NaCa2BiO5 (Immm)

This crystal was derived from KSr2BiO5 (Immm) by replacing Sr by Ca, then replacing K by Na.

Method
Structure relaxed by HSE06 in our DFT code. Also run on that structure: mBJ (VASP). Relaxed separately: r2SCAN (our DFT code) and the machine-learned potential MACE-MPA-0.

Computing times, on virtual CPUs of a shared AMD EPYC server
Method | k-points | One run
HSE06 (our DFT code) | 7×7×7 | 47 s on 6 CPUs
r2SCAN (our DFT code) | 7×7×7 | 67 s on 1 CPU
mBJ (VASP) | 7×7×7 | not given
TASK (VASP) | 7×7×7 | not given
MACE-MPA-0 | n/a | under 1 s on 1 CPU
One run is the wall time to compute the 9-atom cell from scratch, at fixed geometry with those k-points, plus any analysis of its bands, orbitals and charges, which differs between methods.

A machine-learned potential finds that this structure, once disturbed, distorts and gains at least 97 meV per atom. Spin-orbit coupling is left out of the properties listed below, though the crystal holds Bi.

Structure
The crystal is orthorhombic (Immm). Its primitive cell in fractional coordinates:
a, b, c = 4.112, 5.915, 6.632 Å; α, β, γ = 116.49°, 108.06°, 90°
O 0 0.5 0
O 0.6388 0.8694 0.2776
O 0.3612 0.1306 0.7224
O 0.6388 0.4082 0.2776
O 0.3612 0.5918 0.7224
Na 0 0 0
Ca 0.2218 0.7218 0.4437
Ca 0.7782 0.2782 0.5563
Bi 0.5 0.5 0

Ca has 7 O at 2.22 to 2.63 Å; Bi has 6 O at 2.06 Å.

Properties
Property | Method and value
Band gap (eV) | HSE06 gives 2.95, r2SCAN gives 1.83, mBJ gives 2.83
Formation energy (eV/atom) | HSE06 gives −1.870, r2SCAN gives −2.056, MACE-MPA-0 gives −2.015
Volume per atom (Å³) | HSE06 gives 15.05, r2SCAN gives 15.13, MACE-MPA-0 gives 15.78
Harmonic-mean electron mass (m_e) | HSE06 gives 0.505, r2SCAN gives 0.551, mBJ gives 0.951
Highest TO phonon at Γ (cm⁻¹) | MACE-MPA-0 gives 679

In HSE06 the gap is indirect. In our DFT code, PBEsol gives a band gap of 1.31 eV (while in Quantum ESPRESSO it gives 1.21 eV).

Stability
At 0 K, PBEsol in our DFT code finds it unstable, with imaginary vibration at the zone centre (down to 107i cm⁻¹).